Rb2GaH5 (I4mm)

Rb2GaH5 was modelled from Cs2AuH5 (I4mm) by replacing Cs by Rb, then replacing Au by Ga.

The geometry is from PBEsol (our DFT code, 420 eV cutoff) under symmetry constraints. Values from the hybrid HSE06 (our DFT code) and r2SCAN (our DFT code) follow a separate relaxation.

Computing times, on virtual CPUs of a shared AMD EPYC server
Method | k-points | One run
PBEsol (our DFT code) | 6×6×6 | 14 s on 1 CPU
r2SCAN (our DFT code) | 6×6×6 | 11 s on 1 CPU
HISS (our DFT code) | 3×3×3 | 25 s on 1 CPU
HSE06 (our DFT code) | 3×3×3 | 24 s on 1 CPU
One run is the wall time to compute the 8-atom cell from scratch, at fixed geometry with those k-points, plus any analysis of its bands, orbitals and charges, which differs between methods. Semilocal runs correct the energies, forces and stresses of HISS (our DFT code) and HSE06 (our DFT code) for a coarse k-mesh, and a single run's time leaves them out.

A machine-learned potential finds that this structure, once disturbed, distorts and gains at least 20 meV per atom. The HSE06 k-mesh is coarse, which can put its gap about 0.05 eV off.

Property | PBEsol | HSE06 | r2SCAN
Band gap (eV) | 1.43 | 2.52 | 1.88
Formation energy (eV/atom) | −0.149 | −0.141 | −0.195
Volume per atom (Å³) | 17.45 | 18.61 | 18.21
Mean static permittivity | 6.3 | n/a | 5.8
Harmonic-mean electron mass (m_e) | n/a | 0.783 | 0.787
Harmonic-mean hole mass (m_e) | 0.91 | 1.04 | 1.06

In PBEsol the gap is direct; the valence edge is mainly H s; the conduction edge is mainly H s, Ga p and Rb s. OFR2 in the program VASP has no result, as it failed a test of convergence. The machine-learned potential SevenNet-0+D3(BJ) has no result, as it relaxes the crystal to another structure.

At 0 K, PBEsol finds it unstable, with imaginary vibration at the zone centre (down to 277i cm⁻¹).

The crystal is tetragonal (I4mm). Its primitive cell in fractional coordinates:
a, b, c = 5.73, 5.73, 5.73 Å; α, β, γ = 116.24°, 116.24°, 96.65°
H 0.0066 0.0066 0
H 0.4637 0.4637 0.3953
H 0.4637 0.0684 0
H 0.0684 0.0684 0.6047
H 0.0684 0.4637 0
Rb 0.5001 0.0001 0.5
Rb 0.0001 0.5001 0.5
Ga 0.2183 0.2183 0

Ga has 5 H at 1.61 to 1.73 Å.